Pd2Ni6N (Fm-3m)

The starting structure is a calculated one from the Alexandria database (agm005745611).

The geometry is from r2SCAN (our DFT code, 500 eV cutoff) under symmetry constraints. Single-point runs followed with the hybrid HSE06 (our DFT code). Values from PBEsol (our DFT code) and the machine-learned potential SevenNet-l3i5 follow a separate relaxation.

Computing times, on virtual CPUs of a shared AMD EPYC server
Method | k-points | One run
r2SCAN (our DFT code) | 7×7×7 | 19 s on 1 CPU
r2SCAN (VASP) | 7×7×7 | not given
PBEsol (our DFT code) | 7×7×7 | 15 s on 1 CPU
MGGAC (VASP) | 7×7×7 | not given
r2SCAN+rVV10 (our DFT code) | 7×7×7 | 15 s on 1 CPU
HSE06 (our DFT code) | 7×7×7 | 40 s on 6 CPUs
SevenNet-l3i5 | n/a | under 1 s on 1 CPU
PBEsol+DMFT (w2dynamics) | 8×8×8 | not given
One run is the wall time to compute the 9-atom cell from scratch, at fixed geometry with those k-points, plus any analysis of its bands, orbitals and charges, which differs between methods. DMFT's k-points and times are for primitive cells, which can have fewer atoms, and one run covers its bands and all the iterations of its loop.

The properties listed below are for a state with no moment on Ni. HSE06 tends to make a metal's bands too wide and its moments too large, so a GGA is often nearer to measurement. The density of states is a broadened average over interpolated bands, and can be 20% or more from the value at the Fermi level itself.

The crystal is cubic (Fm-3m). Its primitive cell in fractional coordinates:
a, b, c = 5.191, 5.191, 5.191 Å; α, β, γ = 60°, 60°, 60°
N 0 0 0
Ni 0.7447 0.2553 0.2553
Ni 0.2553 0.7447 0.7447
Ni 0.2553 0.7447 0.2553
Ni 0.7447 0.2553 0.7447
Ni 0.2553 0.2553 0.7447
Ni 0.7447 0.7447 0.2553
Pd 0.25 0.25 0.25
Pd 0.75 0.75 0.75

Property | r2SCAN | HSE06 | PBEsol | SevenNet-l3i5
Formation energy (eV/atom) | 0.064 | n/a | 0.009 | 0.003
Volume per atom (Å³) | 10.99 | n/a | 10.85 | 11.08
Bulk modulus (GPa) | n/a | n/a | 224 | 203
Density of states at E_F (states/eV per atom) | 1.26 | 0.83 | 1.34 | n/a
Shear modulus (GPa) | n/a | n/a | 65 | 57
Debye temperature from elasticity (K) | n/a | n/a | 390 | 366
Highest phonon at Γ (cm⁻¹) | n/a | n/a | 547 | 518

It has no band gap in r2SCAN, and the states at the Fermi level are mainly Ni d. It has none in HSE06 either. Dynamical mean-field theory (PBEsol+DMFT in w2dynamics; U = 8.9 eV and J = 0.93 eV on Ni d; U = 5.2 eV and J = 0.7 eV on Pd d; a static U of 6 eV on N p) describes the paramagnet at 600 K. Such results depend on U and J, and some true Mott insulators stay metals. The paramagnet is a Fermi liquid. It has a mass enhancement of 1.9 and no large unscreened d moment.

At 0 K, PBEsol finds no imaginary vibration at the zone centre. In r2SCAN it is unstable against its elements.